Ba2ScFeO5 (Imma)

The starting structure is that of Sr2ScGaO5 (Ima2), with Ga replaced by Fe, and Sr replaced by Ba.

VASP relaxed the atoms and the lattice in PBE+U, with PBE PAW potentials (O, Sc_sv, Fe_pv, Ba_sv_GW), a 520 eV cutoff, Gaussian smearing of 0.05 eV, U = 5.3 eV on Fe d and 4×4×4 k-points along the computed cell's own vectors. r2SCAN was run once at that geometry, with no U, from the same starting spins. The spins are collinear and spin–orbit coupling is left out, so no moment has an orbital part. An atom's moment is the part within a sphere round it, so the atoms' moments needn't add up to the cell's. In a test, such moments on V to Ni lay typically 0.2 to 0.4 μB from measured ordered moments. In a test, a search of spin orders like the one below ended with antiparallel spins for three in four known antiferromagnets, and with parallel ones for seven in eight ferromagnets.

Computing times, on virtual CPUs of a shared Intel Xeon server
Method | k-points | Work | Runs | Total CPU time
PBE+U (VASP) | 4×4×4 | 1 cell of 18 atoms, relaxed | 15 | 4.9 h
r2SCAN (VASP) | 4×4×4 | 1 cell of 18 atoms, fixed geometry | 1 | 58 min
A total includes any relaxation, mostly from another method's geometry, and further runs for band edges, spin states, other properties or references, whose cells and meshes can differ.

The PBE+U formation energy is against the pure elements, each relaxed by the same method but with no U on Fe. It includes the fitted corrections of Wang et al. (2021) that the Materials Project uses: −0.687 eV for each O and −2.256 eV for each Fe. In a test on known compounds, such values lay typically 0.05 eV per atom from measured enthalpies, and over 0.18 in one case of ten. It doesn't show whether the crystal is stable against other compounds.

The crystal is orthorhombic (Imma). Its 18-atom cell in extended XYZ format, in Å:
18
Lattice="0 0 5.9595 0 6.0758 0 -7.852 3.0379 2.9798" pbc="T T T"
O -7.677 7.595 4.539
O -0.175 1.519 1.56
O -0.175 1.519 4.539
O -7.677 7.595 7.519
O -2.206 3.438 3.05
O -5.646 5.676 6.029
O -5.646 3.438 3.05
O -2.206 5.676 6.029
O -3.926 1.519 4.539
O -3.926 1.519 1.56
Sc 0 3.038 3.05
Sc 0 0 0.07
Fe -3.926 6.427 6.029
Fe -3.926 2.687 3.05
Ba -1.837 3.056 6.029
Ba -6.015 6.058 3.05
Ba -6.015 3.056 6.029
Ba -1.837 6.058 3.05

Spin moments in μB, in the same order of atoms:
PBE+U: 0.00 0.00 0.00 0.00 −0.14 0.14 −0.14 0.14 0.00 0.00 0.00 0.00 4.10 −4.10 0.00 0.00 0.00 0.00
r2SCAN: 0.00 0.00 0.00 0.00 −0.19 0.19 −0.19 0.19 0.00 0.00 0.00 0.00 3.82 −3.82 0.00 0.00 0.00 0.00

Net spin moment of the 18-atom cell: PBE+U gives 0.00 μB, r2SCAN gives 0.00 μB
Formation energy: PBE+U gives −2.993 eV/atom
Volume: PBE+U gives 15.80 Å³ per atom

In PBE+U the state given has antiparallel spins that cancel, and a gap at the computed k-points. Its spins started with sizes of 5 μB on Fe. The crystal was first relaxed from a start with parallel spins, and one other pattern of signs was then tried at that geometry. That lay 148 meV per atom of Fe below the first state, so it was relaxed in its turn and is the one given. The first had parallel spins, with a net moment of 10.00 μB for this cell. An order that wasn't tried may lie lower. The relaxation kept the symmetry of the atoms and their starting spins. Any distortions of under 0.02 Å were then averaged out. The crystal started in the space group Ima2 and ended in Imma. That change may belong to this one state at 0 K, and need not be seen in a sample.